Computed properties of Ta3CS2 (Amm2)

This crystal was derived from Ta3CN2 (Amm2; itself made from TaN by substitution) by replacing N by S.

Method
VASP relaxed the cell in r2SCAN, with PBE PAW potentials (C, S, Ta_pv), a 520 eV cutoff, Gaussian smearing of 0.1 eV. A copy was also relaxed with PBEsol (VASP) and the machine-learned potential MACE-MPA-0.

Computing times, on virtual CPUs of a shared Intel Xeon server
Method | k-points | One run
r2SCAN (VASP) | 5×7×7 | not given
r2SCAN (GPAW) | 5×7×7 | 9.2 min on 8 CPUs
PBEsol (VASP) | 5×7×7 | not given
r2SCAN+rVV10 (VASP) | 5×7×7 | not given
MACE-MPA-0 | n/a | under 1 s on 1 CPU
One run is the wall time to compute the 12-atom cell from scratch, at fixed geometry with those k-points, plus any analysis of its bands, orbitals and charges, which differs between methods.

A machine-learned potential finds that this structure, once disturbed, distorts and gains at least 325 meV per atom. The formation energy's elemental references include diamond-cubic C and the S8 molecule. The density of states is a broadened average over interpolated bands, and can be 20% or more from the value at the Fermi level itself.

Structure
The crystal is orthorhombic (Amm2). Its primitive cell in POSCAR format:
Ta3CS2
1.0
6.3615 0 0
0 4.9358 2.9803
0 -4.9358 2.9803
C S Ta
2 4 6
Direct
0.5 0.3977 0.9981
0.5 0.9981 0.3977
0 0.3938 0.9931
0 0.6009 0.6009
0 0.9931 0.3938
0.5 0.6466 0.6466
0 0.0017 0.0017
0.2827 0.2916 0.6645
0.2827 0.6645 0.2916
0.5 0.0561 0.0561
0.7173 0.2916 0.6645
0.7173 0.6645 0.2916

Properties
Property | Method and value
Formation energy (eV/atom) | r2SCAN gives −0.455, PBEsol gives −0.425, MACE-MPA-0 gives −0.387
Volume per atom (Å³) | r2SCAN gives 15.60, PBEsol gives 15.23, MACE-MPA-0 gives 15.39
Density of states within 0.4 eV of E_F (states/eV per atom) | r2SCAN gives 0.45, PBEsol gives 0.48

It has no band gap in r2SCAN, and the states at the Fermi level are mainly Ta d.

Stability
At 0 K, MACE-MPA-0 finds it unstable, with imaginary vibration at the zone centre (down to 71i cm⁻¹).